PbSi2C2 (R3m)

This crystal was derived from SnSi2C2 (R3m; itself made from Si by substitution) by replacing Sn by Pb.

How was it computed?
We optimised the atoms and lattice with plane-wave r2SCAN+rVV10 in VASP, keeping the symmetry.

Computing times, on virtual CPUs of a shared Intel Xeon server
Method | k-points | One run
r2SCAN+rVV10 (VASP) | 10×10×10 | 4.4 min on 12 CPUs
TM (VASP) | 10×10×10 | 4 min on 4 CPUs
HSE06 (VASP) | 10×10×10 | 2.8 h on 16 CPUs
One run is the wall time to compute the 10-atom cell from scratch, at fixed geometry with those k-points, plus any analysis of its bands, orbitals and charges, which differs between methods. HSE06 (VASP) takes its exact exchange from every second k-point along each axis.

A machine-learned potential finds that this structure, once disturbed, distorts and gains at least 20 meV per atom. The formation energy's elemental references include diamond-cubic C. The density of states is a broadened average over interpolated bands, and can be 20% or more from the value at the Fermi level itself.

Where are the atoms?
The crystal is trigonal (R3m). Its primitive cell in extended XYZ format, in Å:
10
Lattice="3.2082 0 0 -1.6041 -2.7784 0 0 1.8523 -16.9807" pbc="T T T"
C 0 0 -6.143
C 1.604 -0.926 -9.643
C 0 0 -12.084
C 1.604 0.926 -15.565
Si 1.604 -0.926 -0.389
Si 0 -1.852 -6.647
Si 1.604 0.926 -9.017
Si 1.604 -0.926 -11.523
Pb 0 0 -3.719
Pb 0 0 -14.419

What does the calculation predict?
Property | r2SCAN+rVV10
Formation energy (eV/atom) | 0.458
Volume per atom (Å³) | 15.14
Density of states at E_F (states/eV per atom) | 0.18

It has no band gap in r2SCAN+rVV10, and the states at the Fermi level are mainly C p, Pb p and Si p. It has none in HSE06 either.

What is known of its stability?
In r2SCAN+rVV10 it is unstable against its elements.